Orthorhombic Sc4SnGeO4 from first principles

Sc4SnGeO4 was modelled from Sc2SnO2 (I4/mmm) by replacing 50% of the Sn by Ge in an ordered pattern.

Method
r2SCAN: meta-GGA DFT (VASP), gave the structure
PBEsol: plane-wave DFT (GPAW), relaxed for itself
MACE-MPA-0: machine-learned potential, relaxed for itself

Computing times, on virtual CPUs of a shared Intel Xeon server
Method | k-points | One run
r2SCAN (VASP) | 6×6×6 | not given
PBEsol (GPAW) | 6×6×6 | 4.5 min on 8 CPUs
TPSS (VASP) | 6×6×6 | not given
MGGAC (VASP) | 6×6×6 | not given
HSE06 (VASP) | 6×6×6 | not given
MACE-MPA-0 | n/a | under 1 s on 1 CPU
One run is the wall time to compute the 10-atom cell from scratch, at fixed geometry with those k-points, plus any analysis of its bands, orbitals and charges, which differs between methods. HSE06 (VASP) takes its exact exchange from every second k-point along each axis.

A machine-learned potential finds that this structure, once disturbed, distorts and gains at least 24 meV per atom. Optical values are for the mean permittivity over polarisations, from direct transitions, broadened by 0.1 eV or more, and lack excitons, local fields and phonons. They have a k-mesh of their own (8×8×8), which can leave them a few per cent off. Free electrons have Gaussian fillings of 0.2 eV here, and an assumed damping of 0.1 eV. In tests on known metals, the reflectance of orange or red light was typically 5 points off, but up to 30 in coloured ones such as copper and gold. In tests on known crystals, the index and extinction at 193 nm were typically 0.1 off, and at times 0.6.

Structure
The crystal is orthorhombic (Cmmm). Its primitive cell in fractional coordinates:
a, b, c = 5.038, 5.038, 6.998 Å; α, β, γ = 90°, 111.1°, 90°
O 0.5 0.2498 0.5
O 0 0.7502 0.5
O 0 0.2498 0.5
O 0.5 0.7502 0.5
Sc 0.671 0 0.3419
Sc 0.171 0.5 0.342
Sc 0.829 0.5 0.658
Sc 0.329 0 0.6581
Ge 0 0 0
Sn 0.5 0.5 0

Stability
At 0 K, MACE-MPA-0 finds it unstable, with imaginary vibration at the zone centre (down to 56i cm⁻¹).

Properties
Property | Method and value
Formation energy (eV/atom) | r2SCAN gives −2.639, PBEsol gives −2.502, MACE-MPA-0 gives −2.539
Volume per atom (Å³) | r2SCAN gives 16.57, PBEsol gives 16.10, MACE-MPA-0 gives 16.74
Reflectance at 589 nm (%) | r2SCAN gives 15.7, PBEsol gives 23.6
Refractive index at 589 nm | r2SCAN gives 1.85, PBEsol gives 2.07
Extinction coefficient at 193 nm | r2SCAN gives 1.24, PBEsol gives 1.19
Bulk modulus (GPa) | MACE-MPA-0 gives 62

It has no band gap in r2SCAN, and the states at the Fermi level are mainly Sc d, Ge p and Sn p. It has none in HSE06 either.